Relaxed structures: GeSb4Te7

In GeSb4Te7, one Sb atom in 16 (site 1 of 2) was replaced by Se or Pt. All runs used one cell of 48 atoms, in which the atoms and the lattice relaxed.

Se substituting for Sb (site 1 of 2) in GeSb4Te7 (P-3m1), 1 in 16, relaxed in r2SCAN+rVV10:
{"group": "P3m1", "cell": {"a": 8.496, "c": 24.31}, "sites": [["Ge", "1b", "1/3", "2/3", 0.0103], ["Ge", "3d", 0.3372, 0.1686, 0.9946], ["Sb", "1a", 0, 0, 0.4165], ["Sb", "1c", "2/3", "1/3", 0.5813], ["Sb", "1c", "2/3", "1/3", 0.8523], ["Sb", "3d", 0.0012, 0.5006, 0.419], ["Sb", "3d", 0.0039, 0.502, 0.1453], ["Sb", "3d", 0.1656, 0.3313, 0.8436], ["Sb", "3d", 0.1665, 0.3331, 0.5829], ["Se", "1a", 0, 0, 0.2019], ["Te", "1a", 0, 0, 0.6535], ["Te", "1a", 0, 0, 0.928], ["Te", "1b", "1/3", "2/3", 0.2177], ["Te", "1b", "1/3", "2/3", 0.5014], ["Te", "1b", "1/3", "2/3", 0.7743], ["Te", "1c", "2/3", "1/3", 0.0654], ["Te", "1c", "2/3", "1/3", 0.3505], ["Te", "3d", 0.0002, 0.5001, 0.9285], ["Te", "3d", 0.1637, 0.3274, 0.0684], ["Te", "3d", 0.1672, 0.3345, 0.3471], ["Te", "3d", 0.3321, 0.1661, 0.5003], ["Te", "3d", 0.3361, 0.168, 0.7757], ["Te", "3d", 0.3673, 0.1836, 0.2239], ["Te", "3d", 0.5006, 0.0012, 0.653]]}

Se substituting for Sb (site 1 of 2) in GeSb4Te7 (P-3m1), 1 in 16, relaxed in rVV10:
{"group": "P3m1", "cell": {"a": 8.736, "c": 24.023}, "sites": [["Ge", "1b", "1/3", "2/3", 0.0124], ["Ge", "3d", 0.337, 0.1685, 0.9956], ["Sb", "1a", 0, 0, 0.4143], ["Sb", "1c", "2/3", "1/3", 0.5827], ["Sb", "1c", "2/3", "1/3", 0.8488], ["Sb", "3d", 0.0017, 0.5008, 0.4155], ["Sb", "3d", 0.0037, 0.5019, 0.1513], ["Sb", "3d", 0.1658, 0.3315, 0.8404], ["Sb", "3d", 0.1662, 0.3324, 0.5841], ["Se", "1a", 0, 0, 0.1935], ["Te", "1a", 0, 0, 0.6561], ["Te", "1a", 0, 0, 0.9271], ["Te", "1b", "1/3", "2/3", 0.2251], ["Te", "1b", "1/3", "2/3", 0.4995], ["Te", "1b", "1/3", "2/3", 0.7697], ["Te", "1c", "2/3", "1/3", 0.0694], ["Te", "1c", "2/3", "1/3", 0.3435], ["Te", "3d", 0.1647, 0.3294, 0.0729], ["Te", "3d", 0.1674, 0.3349, 0.3429], ["Te", "3d", 0.3321, 0.1661, 0.4994], ["Te", "3d", 0.3355, 0.1678, 0.771], ["Te", "3d", 0.3537, 0.1768, 0.2297], ["Te", "3d", 0.5003, 0.0005, 0.9275], ["Te", "3d", 0.5007, 0.0014, 0.6556]]}

Pt substituting for Sb (site 1 of 2) in GeSb4Te7 (P-3m1), 1 in 16, spin-polarized, relaxed in r2SCAN+rVV10:
{"group": "P3m1", "cell": {"a": 8.503, "c": 23.934}, "sites": [["Ge", "1b", "1/3", "2/3", 0.995], ["Ge", "3d", 0.3282, 0.1641, 0.0057], ["Pt", "1a", 0, 0, 0.1477], ["Sb", "1a", 0, 0, 0.4174], ["Sb", "1c", "2/3", "1/3", 0.5826], ["Sb", "1c", "2/3", "1/3", 0.8425], ["Sb", "3d", 0.1667, 0.3335, 0.5802], ["Sb", "3d", 0.1673, 0.3346, 0.8506], ["Sb", "3d", 0.5003, 0.0006, 0.4136], ["Sb", "3d", 0.5007, 0.0014, 0.1558], ["Te", "1a", 0, 0, 0.6516], ["Te", "1a", 0, 0, 0.9318], ["Te", "1b", "1/3", "2/3", 0.2258], ["Te", "1b", "1/3", "2/3", 0.4969], ["Te", "1b", "1/3", "2/3", 0.7782], ["Te", "1c", "2/3", "1/3", 0.0709], ["Te", "1c", "2/3", "1/3", 0.3406], ["Te", "3d", 0.0014, 0.5007, 0.6528], ["Te", "3d", 0.0051, 0.5025, 0.9337], ["Te", "3d", 0.1517, 0.3033, 0.0776], ["Te", "3d", 0.1656, 0.3311, 0.3437], ["Te", "3d", 0.3018, 0.1509, 0.2173], ["Te", "3d", 0.3308, 0.1654, 0.7771], ["Te", "3d", 0.335, 0.1675, 0.4982]]}

Pt substituting for Sb (site 1 of 2) in GeSb4Te7 (P-3m1), 1 in 16, spin-polarized, relaxed in rVV10:
{"group": "P3m1", "cell": {"a": 8.731, "c": 23.815}, "sites": [["Ge", "1b", "1/3", "2/3", 0.992], ["Ge", "3d", 0.3273, 0.1636, 0.0056], ["Pt", "1a", 0, 0, 0.1532], ["Sb", "1a", 0, 0, 0.416], ["Sb", "1c", "2/3", "1/3", 0.5844], ["Sb", "1c", "2/3", "1/3", 0.838], ["Sb", "3d", 0.167, 0.334, 0.5823], ["Sb", "3d", 0.1676, 0.3353, 0.8458], ["Sb", "3d", 0.5006, 0.0011, 0.1597], ["Sb", "3d", 0.5007, 0.0014, 0.4118], ["Te", "1a", 0, 0, 0.6549], ["Te", "1a", 0, 0, 0.9283], ["Te", "1b", "1/3", "2/3", 0.2308], ["Te", "1b", "1/3", "2/3", 0.4974], ["Te", "1b", "1/3", "2/3", 0.7713], ["Te", "1c", "2/3", "1/3", 0.0724], ["Te", "1c", "2/3", "1/3", 0.3377], ["Te", "3d", 0.0018, 0.5009, 0.6561], ["Te", "3d", 0.005, 0.5025, 0.9316], ["Te", "3d", 0.1495, 0.2991, 0.0813], ["Te", "3d", 0.1653, 0.3305, 0.341], ["Te", "3d", 0.3043, 0.1521, 0.2227], ["Te", "3d", 0.3313, 0.1656, 0.7717], ["Te", "3d", 0.3353, 0.1677, 0.4984]]}
